Crystal record: HfMnP (P4/nmm)

HfMnP was built from VMnP (P4/nmm; itself made from NaMnAs by substitution) by replacing V by Hf.

GPAW relaxed the cell in PBE, with GPAW's PBE PAW data sets, plane waves to 550 eV, Gaussian smearing of 0.1 eV. A copy was also relaxed with the machine-learned potential PET-OMat-S.

Computing times, on virtual CPUs of a shared server
Method | k-points | One run
PBE (GPAW) | 11×11×6 | 83 s on 8 CPUs
PET-OMat-S | n/a | under 1 s on 1 CPU
One run is the wall time to compute the 6-atom cell from scratch, at fixed geometry with those k-points, plus any analysis of its bands, orbitals and charges, which differs between methods.

The density of states is a broadened average over interpolated bands, and can be 20% or more from the value at the Fermi level itself. The formation energy's elemental references include antiferromagnetic fcc Mn and orthorhombic P. Bulk HfMnP was computed with parallel spins. At its relaxed geometry under PBE, one antiparallel start ends about 200 meV per magnetic atom higher, and no other order was tried.

The crystal is tetragonal (P4/nmm). Its primitive cell in extended XYZ format, in Å:
6
Lattice="0 -2.5673 2.5673 0 2.5673 2.5673 -6.5787 0 0" pbc="T T T"
P -1.549 -1.284 1.284
P -5.029 1.284 1.284
Hf -4.295 -1.284 1.284
Hf -2.284 1.284 1.284
Mn 0 0 2.567
Mn 0 0 0

Property | Method and value
Formation energy (eV/atom) | PBE gives −0.987, PET-OMat-S gives −1.036
Spin moment per atom (μB) | PBE gives 0.58
Volume per atom (Å³) | PBE gives 14.45, PET-OMat-S gives 14.42
Bulk modulus (GPa) | PET-OMat-S gives 194
Density of states at E_F (states/eV per atom) | PBE gives 0.44

It has no band gap in PBE, and the states at the Fermi level are mainly Mn d and Hf d.

At 0 K, PET-OMat-S finds no imaginary vibration in a supercell of 48 atoms.